Relaxed structures: Zr2AlN

One point defect at a time was put into Zr2AlN: Al vacancy; H interstitial. The perfect cell has 32 atoms. Its lattice was held, and the atoms relaxed.

A neutral H interstitial in Zr2AlN (P63/mmc), 32-atom cell, relaxed in PBE (VASP):
{"group": "P3m1", "cell": {"a": 6.507, "c": 14.415}, "sites": [["Al", "1b", "1/3", "2/3", 0.2497], ["Al", "1c", "2/3", "1/3", 0.7498], ["Al", "3d", 0.1756, 0.3512, 0.7517], ["Al", "3d", 0.3344, 0.1672, 0.2501], ["H", "1a", 0, 0, 0.6665], ["N", "1a", 0, 0, 0.4942], ["N", "1a", 0, 0, 0.9994], ["N", "3d", 0.5005, 0.001, 0.0008], ["N", "3d", 0.501, 0.002, 0.5001], ["Zr", "1b", "1/3", "2/3", 0.5866], ["Zr", "1b", "1/3", "2/3", 0.9147], ["Zr", "1c", "2/3", "1/3", 0.0883], ["Zr", "1c", "2/3", "1/3", 0.4116], ["Zr", "3d", 0.1661, 0.3323, 0.0891], ["Zr", "3d", 0.1669, 0.3338, 0.4106], ["Zr", "3d", 0.3297, 0.1648, 0.59], ["Zr", "3d", 0.333, 0.1665, 0.9104]]}
